Crystal record: CuNiAs2O7 (P21)

The starting structure is that of LiFeP2O7 (P21), with Fe replaced by Ni, Li replaced by Cu, and P replaced by As.

Method
VASP relaxed the atoms and the lattice in PBE+U, with PBE PAW potentials (O, Ni_pv, Cu, As), a 520 eV cutoff, Gaussian smearing of 0.05 eV, U = 6.2 eV on Ni d and 5×3×3 k-points along the computed cell's own vectors. r2SCAN was run once at that geometry, with no U, from the same starting spins. The spins are collinear and spin–orbit coupling is left out, so no moment has an orbital part. An atom's moment is the part within a sphere round it, so the atoms' moments needn't add up to the cell's. In a test, such moments on V to Ni lay typically 0.2 to 0.4 μB from measured ordered moments. In a test, a search of spin orders like the one below ended with antiparallel spins for three in four known antiferromagnets, and with parallel ones for seven in eight ferromagnets.

Computing times, on virtual CPUs of a shared Intel Xeon server
Method | k-points | Work | Runs | Total CPU time
PBE+U (VASP) | 5×3×3 | 1 cell of 22 atoms, relaxed | 14 | 5.3 h
r2SCAN (VASP) | 5×3×3 | 1 cell of 22 atoms, fixed geometry | 1 | 41 min
A total includes any relaxation, mostly from another method's geometry, and further runs for band edges, spin states, other properties or references, whose cells and meshes can differ.

The PBE+U formation energy is against the pure elements, each relaxed by the same method but with no U on Ni. It includes the fitted corrections of Wang et al. (2021) that the Materials Project uses: −0.687 eV for each O and −2.541 eV for each Ni. In a test on known compounds, such values lay typically 0.05 eV per atom from measured enthalpies, and over 0.18 in one case of ten. It doesn't show whether the crystal is stable against other compounds.

Structure
The crystal is monoclinic (P21). Its 22-atom cell in POSCAR format:
CuNiAs2O7
1.0
5.1754 0 -0.0562
0 8.4882 0
-2.5613 0 6.8206
O Ni Cu As
14 2 2 4
Direct
0.6231 0.6438 0.7724
0.1097 0.8259 0.8785
0.8903 0.3259 0.1215
0.897 0.7061 0.1584
0.8179 0.0175 0.5181
0.7549 0.355 0.4872
0.5981 0.6802 0.3777
0.1821 0.5175 0.4819
0.3769 0.1438 0.2276
0.3689 0.4585 0.0584
0.6311 0.9585 0.9416
0.4019 0.1802 0.6223
0.2451 0.855 0.5128
0.103 0.2061 0.8416
0.2388 0.9987 0.7449
0.7612 0.4987 0.2551
0.831 0.8592 0.3331
0.169 0.3592 0.6669
0.8237 0.7996 0.9314
0.1763 0.2996 0.0686
0.5948 0.1759 0.4758
0.4052 0.6759 0.5242

Spin moments in μB, in the same order of atoms:
PBE+U: 0.00 0.02 0.02 −0.06 −0.04 −0.04 −0.04 −0.04 0.00 −0.01 −0.01 −0.04 −0.04 −0.06 1.80 1.80 −0.60 −0.60 0.01 0.01 0.00 0.00
r2SCAN: 0.00 0.04 0.04 −0.04 −0.02 −0.02 −0.02 −0.02 0.00 0.02 0.02 −0.02 −0.02 −0.04 1.70 1.70 −0.66 −0.66 0.01 0.01 0.00 0.00

Results
Property | Method and value
Net spin moment of the 22-atom cell | PBE+U gives 2.00 μB, r2SCAN gives 2.00 μB
Formation energy | PBE+U gives −1.440 eV/atom
Volume | PBE+U gives 13.56 Å³ per atom

In PBE+U the state given has antiparallel spins that don't cancel, and a gap at the computed k-points. Its spins started with sizes of 1 μB on Ni and 1 μB on Cu. The crystal was first relaxed from a start with parallel spins, and two other patterns of signs were then tried at that geometry. The lower lay 18 meV per atom of Cu or Ni below the first state, so it was relaxed in its turn and is the one given. The first had parallel spins, with a net moment of 6.00 μB for this cell. An order that wasn't tried may lie lower. The relaxation kept the symmetry of the atoms and their starting spins. Any distortions of under 0.02 Å were then averaged out.